Relaxed structures: AlB3N3P

In AlB3N3P, a fraction x of the Al atoms was replaced by In. Every composition used one cell of 16 atoms with 2 of these sites, and the atoms and the lattice relaxed.

AlB3N3P (Imm2), relaxed in r2SCAN+D3(BJ) (VASP):
{"group": "Imm2", "cell": {"a": 2.518, "b": 7.365, "c": 12.788}, "sites": [["Al", "2a", 0, 0, 0.1934], ["B", "2b", 0, 0.5, 0.8897], ["B", "4d", 0, 0.2769, 0.1193], ["N", "2a", 0, 0, 0.338], ["N", "4d", 0, 0.3096, 0.6486], ["P", "2b", 0, 0.5, 0.0431]]}
